Relaxed structures: Ba2ZrTiO6

Superlattices of Ba2ZrTiO6 and Sr2ZrTiO6 were built with (010) interfaces. Each has n planes of Ba and then n of Sr, and n was varied. Each stands free: its atoms and lattice relaxed, so the two kinds of layer share one in-plane lattice. The two pure crystals are given unstrained, in the same structure.

BaSrZrTiO6 (Pm), 1 + 1 superlattice, unstable to distortion according to a learned potential, relaxed in r2SCAN:
{"group": "Pm", "cell": {"a": 4.144, "b": 4.078, "c": 8.058, "beta": 90.13}, "sites": [["Ba", "1a", 0.9925, 0, 0.487], ["O", "1a", 0.5085, 0, 0.2421], ["O", "1a", 0.5181, 0, 0.7583], ["O", "1b", 0.0088, 0.5, 0.756], ["O", "1b", 0.0291, 0.5, 0.2398], ["O", "1b", 0.5154, 0.5, 0.4864], ["O", "1b", 0.5314, 0.5, 0.01], ["Sr", "1a", 0.9683, 0, 0.0083], ["Ti", "1b", 0.4679, 0.5, 0.2421], ["Zr", "1b", 0.5004, 0.5, 0.75]]}

BaSrZrTiO6 (Pm), 1 + 1 superlattice, unstable to distortion according to a learned potential, relaxed in PBEsol:
{"group": "Pm", "cell": {"a": 4.127, "b": 4.054, "c": 8.014, "beta": 90.12}, "sites": [["Ba", "1a", 0.9898, 0, 0.4866], ["O", "1a", 0.5084, 0, 0.243], ["O", "1a", 0.5273, 0, 0.7585], ["O", "1b", 0.0099, 0.5, 0.755], ["O", "1b", 0.0264, 0.5, 0.2406], ["O", "1b", 0.5171, 0.5, 0.4864], ["O", "1b", 0.5347, 0.5, 0.0098], ["Sr", "1a", 0.9603, 0, 0.0084], ["Ti", "1b", 0.4672, 0.5, 0.2424], ["Zr", "1b", 0.499, 0.5, 0.7493]]}

BaSrZrTiO6 (Pmm2), 2 + 2 superlattice, relaxed in r2SCAN:
{"group": "Pmm2", "cell": {"a": 4.079, "b": 16.105, "c": 4.151}, "sites": [["Ba", "2g", 0, 0.1225, 0.006], ["O", "1a", 0, 0, 0.489], ["O", "1b", 0, 0.5, 0.4953], ["O", "1c", 0.5, 0, 0.9667], ["O", "1d", 0.5, 0.5, 0.9746], ["O", "2g", 0, 0.2561, 0.4791], ["O", "2h", 0.5, 0.1208, 0.4822], ["O", "2h", 0.5, 0.2557, 0.9905], ["O", "2h", 0.5, 0.3829, 0.4668], ["Sr", "2g", 0, 0.3832, 0.0383], ["Ti", "1c", 0.5, 0, 0.5288], ["Ti", "1d", 0.5, 0.5, 0.5382], ["Zr", "2h", 0.5, 0.2538, 0.5005]]}

BaSrZrTiO6 (Pmm2), 2 + 2 superlattice, relaxed in PBEsol:
{"group": "Pmm2", "cell": {"a": 4.055, "b": 16.014, "c": 4.135}, "sites": [["Ba", "2g", 0, 0.1222, 0.0087], ["O", "1a", 0, 0, 0.489], ["O", "1b", 0, 0.5, 0.4955], ["O", "1c", 0.5, 0, 0.9693], ["O", "1d", 0.5, 0.5, 0.9774], ["O", "2g", 0, 0.2558, 0.4691], ["O", "2h", 0.5, 0.1208, 0.4805], ["O", "2h", 0.5, 0.2548, 0.9893], ["O", "2h", 0.5, 0.3827, 0.4634], ["Sr", "2g", 0, 0.3832, 0.0469], ["Ti", "1c", 0.5, 0, 0.5289], ["Ti", "1d", 0.5, 0.5, 0.5397], ["Zr", "2h", 0.5, 0.2534, 0.502]]}
